Relaxed structures: GaAl5P3Sb3

In GaAl5P3Sb3, one Al atom in 20 (site 4 of 5) was replaced by Cd or In. All runs used one cell of 48 atoms, in which the atoms and the lattice relaxed.

GaAl5P3Sb3 (Pm), relaxed in r2SCAN:
{"group": "Pm", "cell": {"a": 5.802, "b": 4.108, "c": 12.351, "beta": 90.01}, "sites": [["Al", "1a", 0.973, 0, 0.6694], ["Al", "1a", 0.9758, 0, 0.012], ["Al", "1b", 0.4752, 0.5, 0.1505], ["Al", "1b", 0.5255, 0.5, 0.5148], ["Al", "1b", 0.5294, 0.5, 0.8384], ["Ga", "1a", 0.0247, 0, 0.3152], ["P", "1a", 0.2495, 0, 0.1555], ["P", "1b", 0.7478, 0.5, 0.0039], ["P", "1b", 0.7531, 0.5, 0.6753], ["Sb", "1a", 0.2481, 0, 0.8395], ["Sb", "1a", 0.2493, 0, 0.5002], ["Sb", "1b", 0.7486, 0.5, 0.3252]]}

GaAl5P3Sb3 (Pm), relaxed in PBEsol:
{"group": "Pm", "cell": {"a": 5.784, "b": 4.097, "c": 12.317, "beta": 90.01}, "sites": [["Al", "1a", 0.9731, 0, 0.6692], ["Al", "1a", 0.9749, 0, 0.0123], ["Al", "1b", 0.4745, 0.5, 0.1503], ["Al", "1b", 0.5261, 0.5, 0.5151], ["Al", "1b", 0.5298, 0.5, 0.8388], ["Ga", "1a", 0.0247, 0, 0.3146], ["P", "1a", 0.2499, 0, 0.1553], ["P", "1b", 0.7482, 0.5, 0.0042], ["P", "1b", 0.7537, 0.5, 0.6758], ["Sb", "1a", 0.248, 0, 0.8398], ["Sb", "1a", 0.249, 0, 0.4997], ["Sb", "1b", 0.7481, 0.5, 0.3251]]}

Cd substituting for Al (site 4 of 5) in GaAl5P3Sb3 (Pm), 1 in 20, relaxed in r2SCAN:
48
Lattice="-5.8403 8.1821 -0.0019 -5.8403 -8.1821 -0.0019 -5.8364 0 12.3916" pbc="T T T"
Sb -10.195 0 1.927
Sb -4.423 -4.117 1.978
Al -2.753 -2.085 1.999
Al -8.57 -2.036 1.977
Sb -4.378 0 2
Al -8.57 2.036 1.977
Al -2.753 2.085 1.999
Sb -4.423 4.117 1.978
P -7.371 -5.987 4.016
P -7.293 -2.014 4.018
P -7.293 2.014 4.018
P -7.371 5.987 4.016
Al -6.019 -4.052 4.091
Cd -11.892 0 4.1
Al -5.991 0 4.091
Al -6.019 4.052 4.091
Al -8.609 -6.097 6.003
Al -8.582 -2.041 6.025
Al -8.582 2.041 6.025
Al -8.609 6.097 6.003
Sb -10.258 -4.063 6.205
Sb -4.37 0 6.177
Sb -10.258 4.063 6.205
Sb -10.191 0 6.258
Sb -7.297 -2.058 8.367
Sb -13.157 -2.029 8.354
Sb -13.157 2.029 8.354
Sb -7.297 2.058 8.367
Ga -11.513 -4.069 8.501
Ga -11.479 0 8.506
Ga -5.664 0 8.461
Ga -11.513 4.069 8.501
P -16.067 0 10.44
P -10.207 -4.091 10.467
Al -14.733 -2.037 10.526
Al -8.889 -2.042 10.536
P -10.217 0 10.495
Al -14.733 2.037 10.526
Al -8.889 2.042 10.536
P -10.207 4.091 10.467
Al -11.815 -4.106 12.229
Al -5.956 0 12.238
Al -11.815 4.106 12.229
P -13.133 -2.057 12.328
P -7.312 -2.04 12.345
Al -11.808 0 12.263
P -7.312 2.04 12.345
P -13.133 2.057 12.328

Cd substituting for Al (site 4 of 5) in GaAl5P3Sb3 (Pm), 1 in 20, relaxed in PBEsol:
48
Lattice="-5.8226 8.1536 -0.0021 -5.8226 -8.1536 -0.0021 -5.818 0 12.3553" pbc="T T T"
Sb -10.171 0 1.928
Sb -4.411 -4.104 1.969
Al -2.742 -2.079 1.989
Al -8.541 -2.029 1.966
Sb -4.364 0 1.991
Al -8.541 2.029 1.966
Al -2.742 2.079 1.989
Sb -4.411 4.104 1.969
P -7.338 -5.979 3.998
P -7.269 -2.008 4
P -7.269 2.008 4
P -7.338 5.979 3.998
Al -5.998 -4.039 4.082
Cd -11.86 0 4.09
Al -5.97 0 4.081
Al -5.998 4.039 4.082
Al -8.579 -6.075 5.982
Al -8.552 -2.034 6.003
Al -8.552 2.034 6.003
Al -8.579 6.075 5.982
Sb -10.23 -4.048 6.194
Sb -10.169 0 6.232
Sb -4.357 0 6.165
Sb -10.23 4.048 6.194
Sb -7.277 -2.05 8.342
Sb -13.119 -2.019 8.33
Sb -13.119 2.019 8.33
Sb -7.277 2.05 8.342
Ga -5.647 0 8.441
Ga -11.48 -4.054 8.485
Ga -11.442 0 8.483
Ga -11.48 4.054 8.485
P -10.171 -4.077 10.439
P -16.018 0 10.412
P -10.171 4.077 10.439
Al -14.691 -2.028 10.497
Al -8.865 -2.033 10.507
P -10.185 0 10.467
Al -14.691 2.028 10.497
Al -8.865 2.033 10.507
Al -11.782 -4.093 12.189
Al -11.776 0 12.227
Al -5.941 0 12.202
Al -11.782 4.093 12.189
P -13.091 -2.05 12.288
P -7.287 -2.031 12.306
P -7.287 2.031 12.306
P -13.091 2.05 12.288

In substituting for Al (site 4 of 5) in GaAl5P3Sb3 (Pm), 1 in 20, relaxed in r2SCAN:
48
Lattice="-5.816 8.242 -0.0016 -5.816 -8.242 -0.0016 -5.8127 0 12.3819" pbc="T T T"
Sb -10.118 0 1.875
Sb -4.392 -4.136 1.978
Al -8.534 -2.077 1.983
Al -2.76 -2.083 1.986
Sb -4.365 0 1.995
Al -8.534 2.077 1.983
Al -2.76 2.083 1.986
Sb -4.392 4.136 1.978
P -7.328 -6.066 4.016
P -7.257 -2.04 4.017
P -7.257 2.04 4.017
P -7.328 6.066 4.016
Al -5.982 -4.085 4.09
In -11.754 0 4.108
Al -5.972 0 4.092
Al -5.982 4.085 4.09
Al -8.599 -6.154 6.016
Al -8.551 -2.084 6.022
Al -8.551 2.084 6.022
Al -8.599 6.154 6.016
Sb -10.204 -4.105 6.194
Sb -4.354 0 6.175
Sb -10.204 4.105 6.194
Sb -10.087 0 6.304
Sb -13.096 -2.06 8.353
Sb -7.258 -2.071 8.365
Sb -13.096 2.06 8.353
Sb -7.258 2.071 8.365
Ga -11.484 -4.109 8.493
Ga -11.499 0 8.514
Ga -5.663 0 8.458
Ga -11.484 4.109 8.493
P -15.997 0 10.434
P -10.167 -4.12 10.457
Al -14.679 -2.057 10.514
Al -8.863 -2.058 10.519
P -10.178 0 10.474
Al -14.679 2.057 10.514
Al -8.863 2.058 10.519
P -10.167 4.12 10.457
Al -11.768 -4.131 12.219
Al -11.764 0 12.246
Al -5.961 0 12.203
Al -11.768 4.131 12.219
P -13.082 -2.07 12.32
P -7.283 -2.058 12.331
P -13.082 2.07 12.32
P -7.283 2.058 12.331

In substituting for Al (site 4 of 5) in GaAl5P3Sb3 (Pm), 1 in 20, relaxed in PBEsol:
48
Lattice="-5.7971 8.2198 -0.0016 -5.7971 -8.2198 -0.0016 -5.7937 0 12.3462" pbc="T T T"
Sb -10.085 0 1.864
Sb -4.379 -4.125 1.97
Al -8.504 -2.073 1.973
Al -2.75 -2.077 1.976
Sb -4.352 0 1.987
Al -8.504 2.073 1.973
Al -2.75 2.077 1.976
Sb -4.379 4.125 1.97
P -7.298 -6.056 3.999
P -7.231 -2.035 4
P -7.231 2.035 4
P -7.298 6.056 3.999
Al -5.962 -4.075 4.081
In -11.71 0 4.097
Al -5.951 0 4.082
Al -5.962 4.075 4.081
Al -8.568 -6.137 5.995
Al -8.519 -2.082 6
Al -8.519 2.082 6
Al -8.568 6.137 5.995
Sb -10.175 -4.094 6.184
Sb -4.341 0 6.163
Sb -10.175 4.094 6.184
Sb -10.053 0 6.292
Sb -13.057 -2.055 8.33
Sb -7.237 -2.065 8.343
Sb -13.057 2.055 8.33
Sb -7.237 2.065 8.343
Ga -5.645 0 8.438
Ga -11.447 -4.097 8.477
Ga -11.464 0 8.494
Ga -11.447 4.097 8.477
P -10.13 -4.109 10.431
P -15.944 0 10.406
P -10.144 0 10.446
P -10.13 4.109 10.431
Al -14.636 -2.05 10.487
Al -8.839 -2.051 10.49
Al -14.636 2.05 10.487
Al -8.839 2.051 10.49
Al -11.735 -4.121 12.18
Al -11.731 0 12.209
Al -5.949 0 12.164
Al -11.735 4.121 12.18
P -13.037 -2.064 12.28
P -7.258 -2.052 12.292
P -13.037 2.064 12.28
P -7.258 2.052 12.292
